Relaxed structures: InGaS3

Sheets with different numbers of (010) layers were taken from layered InGaS3, stacked as in the bulk. Each sheet stands free in vacuum, and its atoms and in-plane lattice relaxed.

A sheet of InGaS3 (Cmc21), 1 layer, relaxed in r2SCAN+D3(BJ) (VASP):
10
Lattice="6.165 0 0 0 3.752 0 0 0 20.1804" pbc="T T F"
S 4.903 0 6.521
S 1.878 1.876 7.253
Ga 5.824 1.876 7.493
In 3.084 0 8.479
S 4.683 1.876 9.523
S 1.6 0 10.657
In 0.001 1.876 11.702
Ga 2.741 0 12.687
S 4.961 0 12.928
S 1.82 1.876 13.659

A sheet of InGaS3 (Cmc21), 1 layer, relaxed in rev-vdW-DF2 (VASP):
10
Lattice="6.2031 0 0 0 3.7736 0 0 0 20.1804" pbc="T T F"
S 4.93 0 6.505
S 1.899 1.887 7.207
Ga 5.868 1.887 7.492
In 3.098 0 8.464
S 4.703 1.887 9.53
S 1.602 0 10.651
In 6.199 1.887 11.717
Ga 2.766 0 12.688
S 5 0 12.973
S 1.829 1.887 13.676

A sheet of InGaS3 (Cmc21), 2 layers, relaxed in r2SCAN+D3(BJ) (VASP):
20
Lattice="6.156 0 0 0 3.7551 0 0 0 29.7825" pbc="T T F"
S 4.892 0 6.489
S 1.877 1.878 7.228
Ga 5.813 1.878 7.457
In 3.078 0 8.455
S 4.678 1.878 9.491
S 1.605 0 10.64
In 0.003 1.878 11.668
Ga 2.737 0 12.679
S 4.958 0 12.892
S 1.809 1.878 13.638
S 4.887 1.878 16.145
S 1.88 0 16.89
Ga 5.815 0 17.104
In 3.08 1.878 18.114
S 4.683 0 19.143
S 1.6 1.878 20.291
In 0 0 21.328
Ga 2.735 1.878 22.325
S 4.955 1.878 22.555
S 1.814 0 23.293

A sheet of InGaS3 (Cmc21), 2 layers, relaxed in rev-vdW-DF2 (VASP):
20
Lattice="6.1982 0 0 0 3.782 0 0 0 29.7825" pbc="T T F"
S 4.926 0 6.508
S 1.897 1.891 7.214
Ga 5.861 1.891 7.493
In 3.094 0 8.468
S 4.698 1.891 9.53
S 1.607 0 10.66
In 6.195 1.891 11.711
Ga 2.764 0 12.704
S 5.001 0 12.966
S 1.821 1.891 13.682
S 4.92 1.891 16.1
S 1.902 0 16.817
Ga 5.863 0 17.079
In 3.096 1.891 18.071
S 4.706 0 19.123
S 1.599 1.891 20.252
In 6.193 0 21.315
Ga 2.762 1.891 22.29
S 4.996 1.891 22.569
S 1.826 0 23.274
